Crystal record: MoCuIr (P3m1)

MoCuIr was built from MoRuIr (P3m1; itself made from Ru by substitution) by replacing Ru by Cu.

Structure relaxed by PBEsol in our DFT code. Relaxed separately: the machine-learned potential PET-MAD-S 1.6.

Computing times, on virtual CPUs of a shared Intel Xeon (Granite Rapids) server
Method | k-points | One run
PBEsol (our DFT code) | 15×15×5 | 32 s on 1 CPU
PET-MAD-S 1.6 | n/a | under 1 s on 1 CPU
One run is the wall time to compute the 3-atom cell from scratch, at fixed geometry with those k-points, plus any analysis of its bands, orbitals and charges, which differs between methods.

The plasma energy is the unscreened one, from the bands' slopes on the Fermi surface, which was sampled on a fine grid of its own, and not on the k-mesh. It is not the plasmon's energy, which is shifted by transitions between bands. Among metals that have been measured, Drude fits to optical data mostly come within 10% of such values for simple and noble metals. They are up to about 40% lower for transition metals and their compounds, and lower still for strongly correlated ones. The mean over directions is a root mean square. Spin-orbit coupling can matter with Ir: in tests on metals with 5d elements, it lowered the plasma energy by 5% typically and 17% at most. The resistivity is only the part that phonons cause in a perfect, ordered crystal, by the Boltzmann equation with harmonic phonons and no thermal expansion. In tests, half of 39 compounds measured 1.2 to 2 times PBEsol's, in part from their defects. A third measured more, carbides often several times as much, and a few somewhat less. Spin-orbit coupling is left out, and can matter with Ir: in tests with Ta, W, Re, Ir and Pt, leaving it out put the resistivity 4 to 36% low. The mean over directions is the inverse of the mean conductivity, and is near a polycrystal's value.

The crystal is trigonal, P3m1 (No. 156), with a = 2.712 Å, c = 6.534 Å. Its sites are Mo 1b (1/3, 2/3, 0.329); Cu 1c (2/3, 1/3, 0.669); Ir 1a (0, 0, 0.002).

Property | PBEsol | PET-MAD-S 1.6
Formation energy (eV/atom) | 0.052 | 0.073
Volume per atom (Å³) | 13.88 | 13.97
Resistivity from phonons at 300 K (mean over directions), in μΩ cm | 17.9 | n/a
Drude plasma energy (mean over directions), in eV | 5.99 | n/a

It has no band gap in PBEsol, and the states at the Fermi level are mainly Mo d and Ir d. Local-orbital PBEsol in the program CP2K has no result, as it failed a test of convergence.

At 0 K, PBEsol finds no imaginary vibration in a supercell of 96 atoms. In PBEsol it is unstable against its elements.